Pt3PdSi4 (P21/m)

The starting structure is that of PtSi (Pnma), with 1/4 of the Pt replaced by Pd in one ordered arrangement.

How was it computed?
Structure relaxed by PBEsol in the program VASP. Relaxed separately: the machine-learned potential SevenNet-0.

Computing times, on virtual CPUs of a shared server
Method | k-points | One run
PBEsol (VASP) | 6×9×3 | 2.2 min on 4 CPUs
r2SCAN (VASP) | 6×9×3 | 3.1 min on 16 CPUs
SevenNet-0 | n/a | under 1 s on 1 CPU
One run is the wall time to compute the 16-atom cell from scratch, at fixed geometry with those k-points, plus any analysis of its bands, orbitals and charges, which differs between methods.

The density of states is a broadened average over interpolated bands, and can be 20% or more from the value at the Fermi level itself.

Where are the atoms?
The crystal is monoclinic, P21/m (No. 11), with a = 5.573 Å, b = 3.569 Å, c = 11.915 Å, β = 90.1°. Its sites are Si 2e (0.321, 1/4, 0.7910), 2e (0.179, 3/4, 0.0416), 2e (0.324, 1/4, 0.2912), 2e (0.180, 3/4, 0.5401); Pd 2e (0.002, 3/4, 0.3446); Pt 2e (0.501, 1/4, 0.0958), 2e (0.002, 1/4, 0.1540), 2e (0.498, 1/4, 0.5973).

What does the calculation predict?
Property | PBEsol | SevenNet-0
Formation energy (eV/atom) | −0.718 | −0.647
Volume per atom (Å³) | 14.81 | 15.33
Bulk modulus (GPa) | n/a | 155
Density of states within 0.4 eV of E_F (states/eV per atom) | 0.24 | n/a

It has no band gap in PBEsol.

What is known of its stability?
At 0 K, SevenNet-0 finds a vibration that is very soft or unstable.